Crystal record: Tl6TaNbO8 (Amm2)

The starting structure is that of Tl3TaS4 (I-43m), with half of the Ta replaced by Nb and S replaced by O in one ordered arrangement.

How was it computed?
VASP relaxed the cell in PBE, with PBE PAW potentials (O, Nb_sv, Ta_pv, Tl_d), a 520 eV cutoff, Gaussian smearing of 0.02 eV. That geometry also served for WC (GPAW). A copy was also relaxed with the machine-learned potential MACE-MPA-0.

Computing times, on virtual CPUs of a shared server
Method | k-points | One run
PBE (VASP) | 3×5×5 | not given
WC (GPAW) | 3×5×5 | 6 min on 8 CPUs
MACE-MPA-0 | n/a | under 1 s on 1 CPU
One run is the wall time to compute the 16-atom cell from scratch, at fixed geometry with those k-points, plus any analysis of its bands, orbitals and charges, which differs between methods.

A machine-learned potential finds that this structure, once disturbed, distorts and gains at least 33 meV per atom. Spin-orbit coupling is left out of the properties listed below, though the crystal holds Tl.

What does the calculation predict?
Band gap (eV): PBE gives 1.16, WC gives 1.06
Formation energy (eV/atom): PBE gives −1.581
Volume per atom (Å³): PBE gives 21.36, MACE-MPA-0 gives 22.56
Harmonic-mean electron mass (m_e): PBE gives 0.596

In PBE the gap is nearly direct; the valence edge is mainly O p and Tl s; the conduction edge is mainly Tl p.

What is known of its stability?
At 0 K, MACE-MPA-0 finds it unstable, with imaginary vibration at the zone centre (down to 39i cm⁻¹).

Where are the atoms?
{"space_group": "Amm2 (No. 38)", "abc_angstrom": [10.851, 8.581, 7.343], "angles": [90, 90, 90], "sites": [["O", "4d", 0, 0.1737, 0.0919], ["O", "4c", 0.3557, 0, 0.3144], ["O", "4c", 0.1449, 0, 0.7961], ["O", "4e", 0.5, 0.3274, 0.109], ["Nb", "2b", 0.5, 0, 0.4558], ["Ta", "2a", 0, 0, 0.9388], ["Tl", "2a", 0, 0, 0.4518], ["Tl", "8f", 0.2508, 0.2499, 0.1406], ["Tl", "2b", 0.5, 0, 0.9686]]}